Relaxed structures: TiZn

One point defect at a time was put into TiZn: Zn vacancy; Ti-on-Zn antisite. The perfect cell has 32 atoms. Its lattice was held, and the atoms relaxed.

A neutral Zn vacancy in TiZn (Pm-3m), 32-atom cell, relaxed in r2SCAN (VASP):
{"group": "Fm-3m", "cell": {"a": 12.496}, "sites": [["Ti", "32f", 0.1195, 0.1195, 0.3805], ["Ti", "32f", 0.1264, 0.1264, 0.1264], ["Zn", "4a", 0, 0, 0], ["Zn", "8c", 0.25, 0.25, 0.25], ["Zn", "24d", 0, 0.25, 0.25], ["Zn", "24e", 0, 0, 0.2469]]}

A neutral Zn vacancy in TiZn (Pm-3m), 32-atom cell, relaxed in PBEsol (VASP):
{"group": "Fm-3m", "cell": {"a": 12.397}, "sites": [["Ti", "32f", 0.119, 0.119, 0.381], ["Ti", "32f", 0.1267, 0.1267, 0.1267], ["Zn", "4a", 0, 0, 0], ["Zn", "8c", 0.25, 0.25, 0.25], ["Zn", "24d", 0, 0.25, 0.25], ["Zn", "24e", 0, 0, 0.2461]]}

A neutral Ti-on-Zn antisite in TiZn (Pm-3m), 32-atom cell, spin-polarized, relaxed in r2SCAN (VASP):
{"group": "Fm-3m", "cell": {"a": 12.496}, "sites": [["Ti", "4b", 0, 0, 0.5], ["Ti", "32f", 0.1238, 0.1238, 0.1238], ["Ti", "32f", 0.1267, 0.1267, 0.3733], ["Zn", "4a", 0, 0, 0], ["Zn", "8c", 0.25, 0.25, 0.25], ["Zn", "24d", 0, 0.25, 0.25], ["Zn", "24e", 0, 0, 0.2551]]}
